Relaxed structures: Ba2Au4ZnGe3

The amount of Sb in Ba2Au4ZnGe3 was varied, by putting it in place of one Ge atom (4-fold site) in cells of 50 and 20 atoms. In each cell the atoms and the lattice relaxed.

Ba2Au4ZnGe3 (P-4m2), relaxed in PBEsol:
{"group": "P-4m2", "cell": {"a": 4.612, "c": 10.324}, "sites": [["Au", "1a", 0, 0, 0], ["Au", "1b", 0.5, 0.5, 0], ["Au", "2g", 0, 0.5, 0.621], ["Ba", "2g", 0, 0.5, 0.2501], ["Ge", "1d", 0, 0, 0.5], ["Ge", "2g", 0, 0.5, 0.8738], ["Zn", "1c", 0.5, 0.5, 0.5]]}

Ba2Au4ZnGe3 (P-4m2), relaxed in r2SCAN+SOC:
{"group": "P-4m2", "cell": {"a": 4.64, "c": 10.435}, "sites": [["Au", "1a", 0, 0, 0], ["Au", "1b", 0.5, 0.5, 0], ["Au", "2g", 0, 0.5, 0.6195], ["Ba", "2g", 0, 0.5, 0.2497], ["Ge", "1d", 0, 0, 0.5], ["Ge", "2g", 0, 0.5, 0.8741], ["Zn", "1c", 0.5, 0.5, 0.5]]}

Ba2Au4ZnGe3 (P-4m2), relaxed in HSE06:
{"group": "P-4m2", "cell": {"a": 4.647, "c": 10.525}, "sites": [["Au", "1a", 0, 0, 0], ["Au", "1b", 0.5, 0.5, 0], ["Au", "2g", 0, 0.5, 0.6216], ["Ba", "2g", 0, 0.5, 0.2484], ["Ge", "1d", 0, 0, 0.5], ["Ge", "2g", 0, 0.5, 0.8738], ["Zn", "1c", 0.5, 0.5, 0.5]]}

Sb substituting for Ge (4-fold site) in Ba2Au4ZnGe3 (P-4m2), 6.67% Sb, relaxed in r2SCAN:
{"group": "P-4", "cell": {"a": 10.405, "c": 10.538}, "sites": [["Au", "1a", 0, 0, 0], ["Au", "1c", 0.5, 0.5, 0], ["Au", "2g", 0, 0.5, 0.6217], ["Au", "4h", 0.1002, 0.3014, 0.9999], ["Au", "4h", 0.1059, 0.7891, 0.3742], ["Au", "4h", 0.2011, 0.5991, 0.0002], ["Au", "4h", 0.2998, 0.4003, 0.3797], ["Ba", "2g", 0, 0.5, 0.2475], ["Ba", "4h", 0.1011, 0.7985, 0.7543], ["Ba", "4h", 0.3007, 0.4008, 0.7519], ["Ge", "2g", 0, 0.5, 0.874], ["Ge", "4h", 0.1004, 0.7996, 0.1247], ["Ge", "4h", 0.2014, 0.5976, 0.5023], ["Ge", "4h", 0.3003, 0.4001, 0.1269], ["Sb", "1b", 0, 0, 0.5], ["Zn", "1d", 0.5, 0.5, 0.5], ["Zn", "4h", 0.1, 0.3016, 0.5002]]}

Sb substituting for Ge (4-fold site) in Ba2Au4ZnGe3 (P-4m2), 6.67% Sb, relaxed in PBEsol:
{"group": "P-4", "cell": {"a": 10.285, "c": 10.447}, "sites": [["Au", "1a", 0, 0, 0], ["Au", "1c", 0.5, 0.5, 0], ["Au", "2g", 0, 0.5, 0.623], ["Au", "4h", 0.1002, 0.3015, 0.0001], ["Au", "4h", 0.1056, 0.7896, 0.3728], ["Au", "4h", 0.2008, 0.5987, 0], ["Au", "4h", 0.2999, 0.4, 0.378], ["Ba", "2g", 0, 0.5, 0.2483], ["Ba", "4h", 0.101, 0.7985, 0.7535], ["Ba", "4h", 0.3007, 0.4006, 0.7511], ["Ge", "2g", 0, 0.5, 0.8728], ["Ge", "4h", 0.1005, 0.7996, 0.1251], ["Ge", "4h", 0.2014, 0.5974, 0.5022], ["Ge", "4h", 0.3004, 0.3999, 0.1277], ["Sb", "1b", 0, 0, 0.5], ["Zn", "1d", 0.5, 0.5, 0.5], ["Zn", "4h", 0.0999, 0.3012, 0.5001]]}

Sb substituting for Ge (4-fold site) in Ba2Au4ZnGe3 (P-4m2), 6.67% Sb, relaxed in HSE06:
{"group": "P-4", "cell": {"a": 10.367, "c": 10.645}, "sites": [["Au", "1a", 0, 0, 0], ["Au", "1c", 0.5, 0.5, 0], ["Au", "2g", 0, 0.5, 0.6241], ["Au", "4h", 0.1, 0.3014, 0.9998], ["Au", "4h", 0.1056, 0.7896, 0.3717], ["Au", "4h", 0.2006, 0.5991, 0.9999], ["Au", "4h", 0.2998, 0.4005, 0.3768], ["Ba", "2g", 0, 0.5, 0.2468], ["Ba", "4h", 0.1008, 0.799, 0.7546], ["Ba", "4h", 0.3006, 0.4009, 0.7525], ["Ge", "2g", 0, 0.5, 0.8731], ["Ge", "4h", 0.1005, 0.7997, 0.1252], ["Ge", "4h", 0.2015, 0.598, 0.5022], ["Ge", "4h", 0.3002, 0.4, 0.1272], ["Sb", "1b", 0, 0, 0.5], ["Zn", "1d", 0.5, 0.5, 0.5], ["Zn", "4h", 0.1001, 0.3019, 0.5001]]}

Sb substituting for Ge (4-fold site) in Ba2Au4ZnGe3 (P-4m2), 16.7% Sb, relaxed in r2SCAN:
{"group": "I-42m", "cell": {"a": 6.586, "c": 21.311}, "sites": [["Au", "4d", 0, 0.5, 0.25], ["Au", "4e", 0, 0, 0.25], ["Au", "8i", 0.237, 0.237, 0.5638], ["Ba", "8i", 0.2492, 0.2492, 0.872], ["Ge", "2b", 0, 0, 0.5], ["Ge", "8i", 0.2488, 0.2488, 0.6876], ["Sb", "2a", 0, 0, 0], ["Zn", "4c", 0, 0.5, 0]]}

Sb substituting for Ge (4-fold site) in Ba2Au4ZnGe3 (P-4m2), 16.7% Sb, relaxed in PBEsol:
{"group": "I-42m", "cell": {"a": 6.506, "c": 21.137}, "sites": [["Au", "4d", 0, 0.5, 0.25], ["Au", "4e", 0, 0, 0.2497], ["Au", "8i", 0.2379, 0.2379, 0.5644], ["Ba", "8i", 0.2495, 0.2495, 0.8725], ["Ge", "2b", 0, 0, 0.5], ["Ge", "8i", 0.2491, 0.2491, 0.6873], ["Sb", "2a", 0, 0, 0], ["Zn", "4c", 0, 0.5, 0]]}

Sb substituting for Ge (4-fold site) in Ba2Au4ZnGe3 (P-4m2), 16.7% Sb, relaxed in r2SCAN+SOC:
{"group": "I-42m", "cell": {"a": 6.568, "c": 21.262}, "sites": [["Au", "4d", 0, 0.5, 0.25], ["Au", "4e", 0, 0, 0.2499], ["Au", "8i", 0.2374, 0.2374, 0.5637], ["Ba", "8i", 0.2496, 0.2496, 0.8723], ["Ge", "2b", 0, 0, 0.5], ["Ge", "8i", 0.249, 0.249, 0.6876], ["Sb", "2a", 0, 0, 0], ["Zn", "4c", 0, 0.5, 0]]}

Sb substituting for Ge (4-fold site) in Ba2Au4ZnGe3 (P-4m2), 16.7% Sb, relaxed in HSE06:
{"group": "I-42m", "cell": {"a": 6.566, "c": 21.499}, "sites": [["Au", "4d", 0, 0.5, 0.25], ["Au", "4e", 0, 0, 0.2502], ["Au", "8i", 0.2373, 0.2373, 0.5648], ["Ba", "8i", 0.2484, 0.2484, 0.8719], ["Ge", "2b", 0, 0, 0.5], ["Ge", "8i", 0.2484, 0.2484, 0.6874], ["Sb", "2a", 0, 0, 0], ["Zn", "4c", 0, 0.5, 0]]}
